Relaxed structures: Ti2GaN

In Ti2GaN, one Ti atom in 16 was replaced by Mn or Hf. All runs used one cell of 32 atoms, in which the atoms and the lattice relaxed.

Ti2GaN (P63/mmc), relaxed in HSE12s:
{"group": "P6_3/mmc", "cell": {"a": 2.971, "c": 13.276}, "sites": [["Ga", "2c", "1/3", "2/3", 0.25], ["N", "2a", 0, 0, 0], ["Ti", "4f", "1/3", "2/3", 0.5861]]}

Mn substituting for Ti in Ti2GaN (P63/mmc), 1 in 16, spin-polarized, relaxed in r2SCAN:
{"group": "P3m1", "cell": {"a": 5.996, "c": 13.238}, "sites": [["Ga", "1a", 0, 0, 0.2506], ["Ga", "1c", "2/3", "1/3", 0.749], ["Ga", "3d", 0.002, 0.501, 0.2504], ["Ga", "3d", 0.1651, 0.3303, 0.7492], ["Mn", "1a", 0, 0, 0.5917], ["N", "1b", "1/3", "2/3", 0.0002], ["N", "1b", "1/3", "2/3", 0.5011], ["N", "3d", 0.3342, 0.1671, 0.9997], ["N", "3d", 0.3387, 0.1693, 0.4988], ["Ti", "1a", 0, 0, 0.9141], ["Ti", "1c", "2/3", "1/3", 0.0874], ["Ti", "1c", "2/3", "1/3", 0.4114], ["Ti", "3d", 0.0001, 0.5001, 0.9123], ["Ti", "3d", 0.166, 0.3319, 0.4147], ["Ti", "3d", 0.1668, 0.3337, 0.0869], ["Ti", "3d", 0.5003, 0.0005, 0.5861]]}

Mn substituting for Ti in Ti2GaN (P63/mmc), 1 in 16, spin-polarized, relaxed in PBEsol:
{"group": "P3m1", "cell": {"a": 5.942, "c": 13.139}, "sites": [["Ga", "1a", 0, 0, 0.2509], ["Ga", "1c", "2/3", "1/3", 0.7493], ["Ga", "3d", 0.0013, 0.5006, 0.2509], ["Ga", "3d", 0.1609, 0.3218, 0.7477], ["Mn", "1a", 0, 0, 0.5855], ["N", "1b", "1/3", "2/3", 0.5013], ["N", "1b", "1/3", "2/3", 0.9993], ["N", "3d", 0.3346, 0.1673, 0.9996], ["N", "3d", 0.3357, 0.1679, 0.5007], ["Ti", "1a", 0, 0, 0.9146], ["Ti", "1c", "2/3", "1/3", 0.0867], ["Ti", "1c", "2/3", "1/3", 0.4134], ["Ti", "3d", 0.0001, 0.5001, 0.5872], ["Ti", "3d", 0.1659, 0.3317, 0.4158], ["Ti", "3d", 0.167, 0.334, 0.0863], ["Ti", "3d", 0.5001, 0.0001, 0.9115]]}

Mn substituting for Ti in Ti2GaN (P63/mmc), 1 in 16, spin-polarized, relaxed in HSE06:
{"group": "P3m1", "cell": {"a": 5.976, "c": 13.257}, "sites": [["Ga", "1a", 0, 0, 0.2501], ["Ga", "1c", "2/3", "1/3", 0.7492], ["Ga", "3d", 0.003, 0.5015, 0.2497], ["Ga", "3d", 0.1677, 0.3354, 0.7508], ["Mn", "1a", 0, 0, 0.5945], ["N", "1b", "1/3", "2/3", 0.0005], ["N", "1b", "1/3", "2/3", 0.5005], ["N", "3d", 0.3337, 0.1669, 0.9999], ["N", "3d", 0.3409, 0.1705, 0.4978], ["Ti", "1a", 0, 0, 0.9148], ["Ti", "1c", "2/3", "1/3", 0.0866], ["Ti", "1c", "2/3", "1/3", 0.4103], ["Ti", "3d", 0.1659, 0.3317, 0.4149], ["Ti", "3d", 0.1667, 0.3334, 0.086], ["Ti", "3d", 0.5, 0, 0.9141], ["Ti", "3d", 0.5004, 0.0008, 0.5846]]}

Mn substituting for Ti in Ti2GaN (P63/mmc), 1 in 16, spin-polarized, relaxed in HSE12s:
{"group": "P3m1", "cell": {"a": 5.963, "c": 13.276}, "sites": [["Ga", "1a", 0, 0, 0.2501], ["Ga", "1c", "2/3", "1/3", 0.7491], ["Ga", "3d", 0.0034, 0.5017, 0.2495], ["Ga", "3d", 0.1694, 0.3387, 0.7515], ["Mn", "1a", 0, 0, 0.5956], ["N", "1b", "1/3", "2/3", 0.0008], ["N", "1b", "1/3", "2/3", 0.5002], ["N", "3d", 0.3336, 0.1668, 0.0001], ["N", "3d", 0.3415, 0.1708, 0.4973], ["Ti", "1a", 0, 0, 0.9147], ["Ti", "1c", "2/3", "1/3", 0.0867], ["Ti", "1c", "2/3", "1/3", 0.4095], ["Ti", "3d", 0.1658, 0.3317, 0.4148], ["Ti", "3d", 0.1666, 0.3332, 0.086], ["Ti", "3d", 0.5001, 0.0002, 0.9147], ["Ti", "3d", 0.5005, 0.0011, 0.5839]]}

Hf substituting for Ti in Ti2GaN (P63/mmc), 1 in 16, relaxed in r2SCAN:
{"group": "P3m1", "cell": {"a": 6.025, "c": 13.299}, "sites": [["Ga", "1a", 0, 0, 0.2493], ["Ga", "1c", "2/3", "1/3", 0.7499], ["Ga", "3d", 0.0004, 0.5002, 0.2491], ["Ga", "3d", 0.1743, 0.3485, 0.7534], ["Hf", "1a", 0, 0, 0.5933], ["N", "1b", "1/3", "2/3", 0.0011], ["N", "1b", "1/3", "2/3", 0.4984], ["N", "3d", 0.3325, 0.1662, 0.0005], ["N", "3d", 0.3369, 0.1684, 0.497], ["Ti", "1a", 0, 0, 0.9124], ["Ti", "1c", "2/3", "1/3", 0.0871], ["Ti", "1c", "2/3", "1/3", 0.4114], ["Ti", "3d", 0.0007, 0.5004, 0.5856], ["Ti", "3d", 0.1664, 0.3327, 0.0868], ["Ti", "3d", 0.1674, 0.3347, 0.4114], ["Ti", "3d", 0.5002, 0.0003, 0.9153]]}

Hf substituting for Ti in Ti2GaN (P63/mmc), 1 in 16, relaxed in PBEsol:
{"group": "P3m1", "cell": {"a": 5.987, "c": 13.228}, "sites": [["Ga", "1a", 0, 0, 0.2493], ["Ga", "1c", "2/3", "1/3", 0.7499], ["Ga", "3d", 0.0005, 0.5003, 0.2491], ["Ga", "3d", 0.1739, 0.3477, 0.7535], ["Hf", "1a", 0, 0, 0.5929], ["N", "1b", "1/3", "2/3", 0.0011], ["N", "1b", "1/3", "2/3", 0.4985], ["N", "3d", 0.3325, 0.1663, 0.0006], ["N", "3d", 0.3373, 0.1686, 0.4969], ["Ti", "1a", 0, 0, 0.9132], ["Ti", "1c", "2/3", "1/3", 0.0866], ["Ti", "1c", "2/3", "1/3", 0.4115], ["Ti", "3d", 0.0004, 0.5002, 0.585], ["Ti", "3d", 0.1664, 0.3328, 0.0864], ["Ti", "3d", 0.1673, 0.3347, 0.4118], ["Ti", "3d", 0.5002, 0.0003, 0.9157]]}

Hf substituting for Ti in Ti2GaN (P63/mmc), 1 in 16, relaxed in HSE06:
{"group": "P3m1", "cell": {"a": 5.989, "c": 13.327}, "sites": [["Ga", "1a", 0, 0, 0.2493], ["Ga", "1c", "2/3", "1/3", 0.7498], ["Ga", "3d", 0.0005, 0.5003, 0.2491], ["Ga", "3d", 0.1736, 0.3472, 0.7537], ["Hf", "1a", 0, 0, 0.5927], ["N", "1b", "1/3", "2/3", 0.0011], ["N", "1b", "1/3", "2/3", 0.4985], ["N", "3d", 0.3325, 0.1663, 0.0007], ["N", "3d", 0.3378, 0.1689, 0.4965], ["Ti", "1a", 0, 0, 0.9133], ["Ti", "1c", "2/3", "1/3", 0.0867], ["Ti", "1c", "2/3", "1/3", 0.4116], ["Ti", "3d", 0.0005, 0.5002, 0.5848], ["Ti", "3d", 0.1664, 0.3328, 0.0863], ["Ti", "3d", 0.1674, 0.3348, 0.412], ["Ti", "3d", 0.5002, 0.0004, 0.9159]]}
